Relaxed structures: GeAs2STe3

Hydrostatic pressure was applied to GeAs2STe3. The atoms and the lattice relaxed at each pressure.

GeAs2STe3 (Imm2), unstable to distortion according to a learned potential, relaxed in PBE (VASP):
{"group": "Imm2", "cell": {"a": 5.715, "b": 5.749, "c": 11.85}, "sites": [["As", "2a", 0, 0, 0.4786], ["As", "2b", 0, 0.5, 0.7241], ["Ge", "2a", 0, 0, 0.9818], ["S", "2b", 0, 0.5, 0.5277], ["Te", "2a", 0, 0, 0.2612], ["Te", "2a", 0, 0, 0.7582], ["Te", "2b", 0, 0.5, 0.0183]]}

GeAs2STe3 (Imm2), unstable to distortion according to a learned potential, relaxed in rSCAN (GPAW):
{"group": "Imm2", "cell": {"a": 5.683, "b": 5.714, "c": 11.802}, "sites": [["As", "2a", 0, 0, 0.4764], ["As", "2b", 0, 0.5, 0.7233], ["Ge", "2a", 0, 0, 0.9809], ["S", "2b", 0, 0.5, 0.529], ["Te", "2a", 0, 0, 0.2619], ["Te", "2a", 0, 0, 0.7608], ["Te", "2b", 0, 0.5, 0.0177]]}

GeAs2STe3 (Imm2), unstable to distortion according to a learned potential, relaxed in LDA (CP2K):
{"group": "Imm2", "cell": {"a": 5.6, "b": 5.613, "c": 11.465}, "sites": [["As", "2a", 0, 0, 0.4822], ["As", "2b", 0, 0.5, 0.7279], ["Ge", "2a", 0, 0, 0.9831], ["S", "2b", 0, 0.5, 0.5238], ["Te", "2a", 0, 0, 0.2575], ["Te", "2a", 0, 0, 0.7554], ["Te", "2b", 0, 0.5, 0.0202]]}

GeAs2STe3 (Imm2), at 1 GPa, relaxed in PBE (VASP):
{"group": "Imm2", "cell": {"a": 5.678, "b": 5.704, "c": 11.696}, "sites": [["As", "2a", 0, 0, 0.4801], ["As", "2b", 0, 0.5, 0.7252], ["Ge", "2a", 0, 0, 0.983], ["S", "2b", 0, 0.5, 0.5256], ["Te", "2a", 0, 0, 0.2594], ["Te", "2a", 0, 0, 0.7569], ["Te", "2b", 0, 0.5, 0.0198]]}

GeAs2STe3 (Imm2), at 1 GPa, relaxed in LDA (CP2K):
{"group": "Imm2", "cell": {"a": 5.572, "b": 5.579, "c": 11.374}, "sites": [["As", "2a", 0, 0, 0.4829], ["As", "2b", 0, 0.5, 0.7287], ["Ge", "2a", 0, 0, 0.9837], ["S", "2b", 0, 0.5, 0.5225], ["Te", "2a", 0, 0, 0.2564], ["Te", "2a", 0, 0, 0.7547], ["Te", "2b", 0, 0.5, 0.021]]}

GeAs2STe3 (Imm2), at 2 GPa, relaxed in PBE (VASP):
{"group": "Imm2", "cell": {"a": 5.644, "b": 5.666, "c": 11.577}, "sites": [["As", "2a", 0, 0, 0.4811], ["As", "2b", 0, 0.5, 0.7261], ["Ge", "2a", 0, 0, 0.9839], ["S", "2b", 0, 0.5, 0.5239], ["Te", "2a", 0, 0, 0.258], ["Te", "2a", 0, 0, 0.7559], ["Te", "2b", 0, 0.5, 0.0211]]}

GeAs2STe3 (Imm2), at 2 GPa, relaxed in LDA (CP2K):
{"group": "Imm2", "cell": {"a": 5.545, "b": 5.549, "c": 11.291}, "sites": [["As", "2a", 0, 0, 0.4836], ["As", "2b", 0, 0.5, 0.7294], ["Ge", "2a", 0, 0, 0.9843], ["S", "2b", 0, 0.5, 0.5213], ["Te", "2a", 0, 0, 0.2555], ["Te", "2a", 0, 0, 0.7541], ["Te", "2b", 0, 0.5, 0.0217]]}

GeAs2STe3 (Imm2), at 3 GPa, relaxed in PBE (VASP):
{"group": "Imm2", "cell": {"a": 5.614, "b": 5.632, "c": 11.478}, "sites": [["As", "2a", 0, 0, 0.482], ["As", "2b", 0, 0.5, 0.7269], ["Ge", "2a", 0, 0, 0.9846], ["S", "2b", 0, 0.5, 0.5225], ["Te", "2a", 0, 0, 0.2568], ["Te", "2a", 0, 0, 0.755], ["Te", "2b", 0, 0.5, 0.0221]]}

GeAs2STe3 (Imm2), at 3 GPa, relaxed in rSCAN (GPAW):
{"group": "Imm2", "cell": {"a": 5.587, "b": 5.604, "c": 11.448}, "sites": [["As", "2a", 0, 0, 0.4798], ["As", "2b", 0, 0.5, 0.7261], ["Ge", "2a", 0, 0, 0.9836], ["S", "2b", 0, 0.5, 0.5241], ["Te", "2a", 0, 0, 0.258], ["Te", "2a", 0, 0, 0.7576], ["Te", "2b", 0, 0.5, 0.0207]]}

GeAs2STe3 (Imm2), at 3 GPa, relaxed in LDA (CP2K):
{"group": "Imm2", "cell": {"a": 5.519, "b": 5.523, "c": 11.217}, "sites": [["As", "2a", 0, 0, 0.4842], ["As", "2b", 0, 0.5, 0.7302], ["Ge", "2a", 0, 0, 0.9848], ["S", "2b", 0, 0.5, 0.5202], ["Te", "2a", 0, 0, 0.2548], ["Te", "2a", 0, 0, 0.7536], ["Te", "2b", 0, 0.5, 0.0222]]}
